Crystal record: Sr4Ti2TaNbO12 (I4/mmm)

This crystal was modelled from Sr2ScNbO6 (P4/mmm; itself made from SrTiO3 by substitution) by replacing Sc by Ti, then replacing 50% of the Nb by Ta in an ordered pattern.

How was it computed?
Structure relaxed by PBEsol in the program VASP. Relaxed separately: the machine-learned potential MACE-MPA-0.

Computing times, on virtual CPUs of a shared server
Method | k-points | One run
PBEsol (VASP) | 6×6×6 | 2.4 min on 6 CPUs
MACE-MPA-0 | n/a | under 1 s on 1 CPU
One run is the wall time to compute the 20-atom cell from scratch, at fixed geometry with those k-points, plus any analysis of its bands, orbitals and charges, which differs between methods.

A machine-learned potential finds that this structure, once disturbed, distorts and gains at least 6 meV per atom. The density of states is a broadened average over interpolated bands, and can be 20% or more from the value at the Fermi level itself. The k-mesh alone can make changes of about 3% in the density of states, so its trend here is hardly resolved.

What does the calculation predict?
Property | Method and value
Formation energy (eV/atom) | PBEsol gives −3.163, MACE-MPA-0 gives −3.159
Volume per atom (Å³) | PBEsol gives 12.47, MACE-MPA-0 gives 12.97
Bulk modulus (GPa) | MACE-MPA-0 gives 172
Density of states within 0.4 eV of E_F (states/eV per atom) | PBEsol gives 0.20

It has no band gap in PBEsol, and the states at the Fermi level are mainly Ti d and Nb d.

What is known of its stability?
At 0 K, MACE-MPA-0 finds it unstable, with imaginary vibration at the zone centre (down to 128i cm⁻¹).

Where are the atoms?
The crystal is tetragonal (I4/mmm). Its primitive cell in POSCAR format:
Sr4Ti2TaNbO12
1.0
3.966 -3.966 0
3.966 3.966 0
-3.966 0 7.9248
O Ti Sr Ta Nb
12 2 4 1 1
Direct
0.25 0.75 0
0.75 0.25 0
0.75 0.75 0
0.25 0.25 0
0.3754 0.8754 0.7508
0.8756 0.3756 0.7511
0.4994 0.9994 0.5
0.0006 0.5006 0.5
0.0006 0.9994 0.5
0.4994 0.5006 0.5
0.1246 0.6246 0.2492
0.6244 0.1244 0.2489
0.9996 0.4996 0.9992
0.5004 0.0004 0.0008
0.3839 0.3839 0.7678
0.8839 0.8839 0.7678
0.1161 0.1161 0.2322
0.6161 0.6161 0.2322
0.25 0.75 0.5
0.75 0.25 0.5